Computed properties of CaSeO4 (Pmn21)

This crystal was derived from MgSeO4 (Pmn21) by replacing Mg by Ca.

r2SCAN: meta-GGA DFT (our DFT code), gave the structure
HSE06: hybrid DFT (VASP), at the r2SCAN geometry

Computing times, on virtual CPUs of a shared AMD EPYC server
Method | k-points | One run
r2SCAN (our DFT code) | 4×5×5 | 60 s on 1 CPU
r2SCAN+rVV10 (VASP) | 4×5×5 | not given
CAM-B3LYP (our DFT code) | 2×3×3 | 58 s on 1 CPU
HSE06 (VASP) | 3×3×3 | not given
HSE06+BSE (VASP) | 4×5×5 | not given
One run is the wall time to compute the 12-atom cell from scratch, at fixed geometry with those k-points, plus any analysis of its bands, orbitals and charges, which differs between methods. Semilocal runs correct the energies, forces and stresses of HSE06 (VASP) for a coarse k-mesh, and a single run's time leaves them out. The time of a method with +BSE in its name includes its semilocal bands and screening, but not the run whose gap it borrows.

For the thermal conductivity, force constants were fitted to randomly displaced supercells, with k-meshes of their own, for the phonons' Boltzmann equation with three-phonon, four-phonon and isotope scattering. The crystal is perfect, ordered and at its 0 K volume, and conduction and scattering by electrons are left out. With r2SCAN or PBEsol, half of about 90 measured crystals came within a fifth and nine in ten within a factor of 2, not counting the softest and most anharmonic, for which no value is given. Heat that tunnels between modes is added, by Wigner's formula. Where vibrations are sensitive to thermal motion, as here, PBEsol has typically come out a sixth too low. A learned potential lacks long-range dipole forces, and is typically 10 to 25% from DFT. The HSE06 k-mesh is coarse, which can put its gap about 0.05 eV off.

Orthorhombic, Pmn21 (No. 31), with a = 6.928 Å, b = 4.977 Å, c = 4.938 Å
O 2a (0, 0.668, 0.639), 2a (0, 0.319, 0.238), 4b (0.187, 0.192, 0.705)
Ca 2a (0, 0.889, 0.045)
Se 2a (0, 0.347, 0.569)

At 0 K, r2SCAN finds no imaginary vibration at the zone centre.

Property | r2SCAN | HSE06
Band gap (eV) | 4.60 | 5.88
Formation energy (eV/atom) | −1.786 | n/a
Volume per atom (Å³) | 14.19 | n/a
Mean lattice thermal conductivity at 300 K (W/(m K)) | 1.72 | n/a

In r2SCAN the gap is indirect; the valence edge is mainly O p. CAM-B3LYP typically makes a semiconductor's gap 2.5 eV too wide. The hybrid CAM-B3LYP in our DFT code disagrees on the band gap, giving 9.06 eV. The machine-learned potential PET-OMat-S disagrees on the volume per atom, giving 15.25 Å³. MN12-L in the program VASP has no result, as it failed a test of convergence. Excitons were added by the Bethe-Salpeter equation (HSE06+BSE, in VASP), on r2SCAN bands moved rigidly to the gap of HSE06. In tests, such excitons' binding energies lay 10 to 90% above those of published calculations. The ions are held still. In a polar crystal their screening weakens the real binding, at times severalfold if it is well under 1 eV. The equation's k-mesh and limited bands can put its refractive index 5% off, or 10% near the absorption edge. HSE06's gap is often 1 to 3 eV too narrow in a wide-gap crystal, and about 1 eV in a thin film, which puts the excitons too low by as much, and an index up to 15% too high. In HSE06+BSE, the lowest direct exciton's binding energy is 2.39 eV, the lowest bright exciton's energy is 5.09 eV and the mean refractive index at 589 nm is 1.76. The binding energy counts from the smallest direct gap, and that exciton is dark or weak.

A sample of this composition has been made, with a cell that fits I41/a (Pristacz et al., 2014).